Relaxed structures: Ge4SSe7

One point defect at a time was put into Ge4SSe7: Ge vacancy (next to 4 Se); S-on-Se antisite (site 3 of 4). The perfect cell has 36 atoms. Its lattice was held, and the atoms relaxed.

Ge4SSe7 (C2), relaxed in PBE:
{"group": "C2", "cell": {"a": 11.242, "b": 6.075, "c": 11.368, "beta": 115.75}, "sites": [["Ge", "4c", 0.1833, 0.6882, 0.5601], ["Ge", "4c", 0.189, 0.1895, 0.0634], ["S", "2b", 0, 0.9001, 0.5], ["Se", "2a", 0, 0.4248, 0], ["Se", "4c", 0.1299, 0.9394, 0.8833], ["Se", "4c", 0.1351, 0.4396, 0.3809], ["Se", "4c", 0.2462, 0.4558, 0.7484]]}

A neutral Ge vacancy (next to 4 Se) in Ge4SSe7 (C2), 36-atom cell, relaxed in r2SCAN:
35
Lattice="5.5519 -8.9334 0.0016 -5.5519 -8.9334 -0.0016 4.9328 0 -10.0611" pbc="T T T"
Ge 6.8 -11.14 -9.446
Se 3.034 -7.151 -9.416
Ge 6.817 -4.794 -9.378
Se 5.149 -15.872 -9.341
Se 2.852 -12.038 -8.844
Se 8.563 -9.713 -8.838
Se 0.435 -8.681 -7.918
Se 6.492 -6.164 -7.474
Se 6.424 -12.281 -7.41
Se 4.374 -14.973 -6.263
Se 4.442 -3.288 -6.266
Se 4.461 -9.21 -6.241
Ge 0.509 -7.615 -5.771
Ge 6.223 -10.695 -5.654
Ge 0.645 -13.668 -5.596
S 2.363 -6.485 -5.102
S 2.399 -0.446 -5.078
S 2.315 -12.319 -4.948
Ge -1.428 -10.68 -4.493
Ge 4.124 -13.542 -4.427
Ge 4.089 -7.761 -4.389
Se 0.378 -9.224 -4.032
Se 0.256 -15.166 -3.793
Se 0.325 -3.169 -3.789
Se -1.495 -6.283 -2.813
Se -1.719 -12.025 -2.548
Se 4.082 -9.179 -2.453
Se 1.966 -12.783 -1.076
Se 2.334 -6.341 -1.056
Se -2.971 -8.629 -0.903
Ge -1.636 -10.601 -0.659
Ge -1.665 -5.215 -0.738
Ge 3.905 -7.987 -0.373
Se 0.365 -9.515 -0.093
Se -0.051 -3.63 -0.029

A neutral Ge vacancy (next to 4 Se) in Ge4SSe7 (C2), 36-atom cell, relaxed in PBE:
35
Lattice="5.6208 -9.1126 0.0158 -5.6208 -9.1126 -0.0158 4.9684 0 -10.225" pbc="T T T"
Ge 6.872 -11.361 -9.587
Se 3.056 -7.318 -9.588
Se 5.222 -16.206 -9.479
Ge 6.883 -4.885 -9.532
Se 2.857 -12.268 -9.028
Se 8.705 -9.95 -9.008
Se 0.434 -8.846 -8.064
Se 6.582 -6.249 -7.583
Se 6.472 -12.5 -7.513
Se 4.447 -15.248 -6.375
Se 4.466 -3.357 -6.357
Se 4.519 -9.372 -6.324
Ge 0.493 -7.775 -5.874
Ge 0.634 -13.923 -5.698
Ge 6.269 -10.908 -5.725
S 2.366 -6.644 -5.175
S 2.405 -0.481 -5.162
S 2.328 -12.573 -5.031
Ge -1.47 -10.902 -4.583
Ge 4.152 -13.819 -4.495
Ge 4.132 -7.904 -4.454
Se 0.336 -9.401 -4.113
Se 0.234 -15.445 -3.881
Se 0.274 -3.212 -3.844
Se -1.588 -6.415 -2.883
Se -1.744 -12.247 -2.601
Se 4.164 -9.324 -2.481
Se 1.973 -13.073 -1.036
Se 2.366 -6.496 -1.029
Se -3.01 -8.795 -0.901
Ge -1.694 -5.347 -0.763
Ge -1.647 -10.802 -0.69
Ge 3.978 -8.15 -0.355
Se 0.38 -9.709 -0.082
Se -0.056 -3.74 -0.058

A neutral S-on-Se antisite (site 3 of 4) in Ge4SSe7 (C2), 36-atom cell, relaxed in r2SCAN:
36
Lattice="5.5519 -8.9334 0.0016 -5.5519 -8.9334 -0.0016 4.9328 0 -10.0611" pbc="T T T"
Se 4.935 -3.41 -10.053
Se 4.887 -15.364 -10.028
Ge 6.744 -10.728 -9.448
Ge 1.15 -7.82 -9.417
Ge 6.719 -4.831 -9.414
S 8.399 -9.29 -8.981
Se 2.925 -12.274 -8.864
Se 2.887 -6.305 -8.863
Se 6.564 -12.143 -7.556
Se 0.955 -9.23 -7.524
Se 6.511 -6.243 -7.521
Se 4.545 -15.251 -6.239
Se 4.541 -9.297 -6.232
Se 4.542 -3.354 -6.229
Ge 0.734 -13.774 -5.624
Ge 6.299 -10.771 -5.641
Ge 0.729 -7.814 -5.636
S 2.471 -12.484 -5.029
S 2.468 -6.531 -5.026
S 2.48 -0.558 -5.024
Ge 4.215 -13.761 -4.427
Ge -1.343 -10.788 -4.424
Ge 4.204 -7.813 -4.414
Se 0.399 -15.264 -3.808
Se 0.398 -9.3 -3.82
Se 0.416 -3.344 -3.839
Se -1.57 -12.192 -2.526
Se 3.963 -9.236 -2.532
Se -1.577 -6.229 -2.529
Se 2.029 -12.243 -1.199
Se -3.532 -9.296 -1.192
Se 2.001 -6.333 -1.176
Ge -1.776 -10.783 -0.631
Ge 3.733 -7.852 -0.622
Ge -1.789 -4.82 -0.633
Se -0.003 -9.34 -0.005

A neutral S-on-Se antisite (site 3 of 4) in Ge4SSe7 (C2), 36-atom cell, relaxed in PBE:
36
Lattice="5.6208 -9.1126 0.0158 -5.6208 -9.1126 -0.0158 4.9684 0 -10.225" pbc="T T T"
Se 4.917 -15.698 -10.185
Se 4.974 -3.501 -10.22
Ge 6.804 -10.943 -9.599
Ge 1.142 -7.981 -9.575
Ge 6.779 -4.934 -9.559
S 8.476 -9.482 -9.141
Se 2.941 -12.532 -9.036
Se 2.894 -6.431 -9.034
Se 6.633 -12.363 -7.672
Se 0.965 -9.397 -7.647
Se 6.568 -6.348 -7.631
Se 4.598 -15.556 -6.329
Se 4.601 -9.469 -6.321
Se 4.599 -3.405 -6.319
Ge 0.725 -14.046 -5.719
Ge 6.363 -10.984 -5.724
Ge 0.724 -7.972 -5.731
S 2.49 -12.757 -5.113
S 2.485 -6.682 -5.105
S 2.496 -0.591 -5.093
Ge 4.257 -14.04 -4.499
Ge -1.369 -11.003 -4.504
Ge 4.246 -7.967 -4.481
Se 0.374 -15.554 -3.882
Se 0.379 -9.476 -3.894
Se 0.395 -3.404 -3.921
Se -1.592 -12.419 -2.576
Se 4.004 -9.405 -2.571
Se -1.603 -6.334 -2.581
Se 2.059 -12.484 -1.201
Se -3.579 -9.491 -1.198
Se 2.017 -6.474 -1.165
Ge -1.814 -4.916 -0.655
Ge -1.801 -11.004 -0.649
Ge 3.774 -8.016 -0.626
Se -0.006 -9.547 -0.009
